Relaxed structures: TiWO5

A uniaxial stress strained TiWO5 along [100]. Positive strain is tensile. Indices refer to the conventional cell of the ordered crystal (Pmc21). The atoms and the rest of the lattice relaxed, so that the only stress is the imposed one.

TiWO5 (Pmc21), relaxed in PBEsol (VASP):
{"group": "Pmc2_1", "cell": {"a": 3.381, "b": 11.713, "c": 5.615}, "sites": [["O", "2a", 0, 0.1576, 0.1966], ["O", "2a", 0, 0.3603, 0.8365], ["O", "2b", 0.5, 0.0145, 0.5212], ["O", "2b", 0.5, 0.2593, 0.5191], ["O", "2b", 0.5, 0.4895, 0.4809], ["Ti", "2b", 0.5, 0.0953, 0.2503], ["W", "2b", 0.5, 0.3796, 0.6954]]}

TiWO5 (Pmc21), -0.75% uniaxial strain along [100], relaxed in PBEsol (VASP):
{"group": "Pmc2_1", "cell": {"a": 3.355, "b": 11.811, "c": 5.583}, "sites": [["O", "2a", 0, 0.1561, 0.1906], ["O", "2a", 0, 0.3587, 0.8393], ["O", "2b", 0.5, 0.0194, 0.5298], ["O", "2b", 0.5, 0.262, 0.5128], ["O", "2b", 0.5, 0.4905, 0.4831], ["Ti", "2b", 0.5, 0.094, 0.2498], ["W", "2b", 0.5, 0.3797, 0.6947]]}

TiWO5 (Pmc21), +0.75% uniaxial strain along [100], relaxed in PBEsol (VASP):
{"group": "Pmc2_1", "cell": {"a": 3.406, "b": 11.631, "c": 5.632}, "sites": [["O", "2a", 0, 0.1575, 0.1999], ["O", "2a", 0, 0.3602, 0.8322], ["O", "2b", 0.5, 0.0129, 0.5193], ["O", "2b", 0.5, 0.2593, 0.5174], ["O", "2b", 0.5, 0.4914, 0.4841], ["Ti", "2b", 0.5, 0.0959, 0.2517], ["W", "2b", 0.5, 0.3797, 0.6955]]}

TiWO5 (Pmc21), +1.5% uniaxial strain along [100], relaxed in PBEsol (VASP):
{"group": "Pmc2_1", "cell": {"a": 3.432, "b": 11.563, "c": 5.654}, "sites": [["O", "2a", 0, 0.1571, 0.2038], ["O", "2a", 0, 0.3606, 0.8277], ["O", "2b", 0.5, 0.0112, 0.5172], ["O", "2b", 0.5, 0.2595, 0.5162], ["O", "2b", 0.5, 0.4932, 0.4865], ["Ti", "2b", 0.5, 0.0963, 0.2532], ["W", "2b", 0.5, 0.38, 0.6953]]}

TiWO5 (Pmc21), +1.5% uniaxial strain along [100], other dimensions held, relaxed in PBEsol (VASP):
{"group": "Pmc2_1", "cell": {"a": 3.432, "b": 11.716, "c": 5.614}, "sites": [["O", "2a", 0, 0.1555, 0.2047], ["O", "2a", 0, 0.363, 0.8278], ["O", "2b", 0.5, 0.013, 0.5232], ["O", "2b", 0.5, 0.2591, 0.5195], ["O", "2b", 0.5, 0.4893, 0.4765], ["Ti", "2b", 0.5, 0.0955, 0.2554], ["W", "2b", 0.5, 0.3804, 0.6929]]}
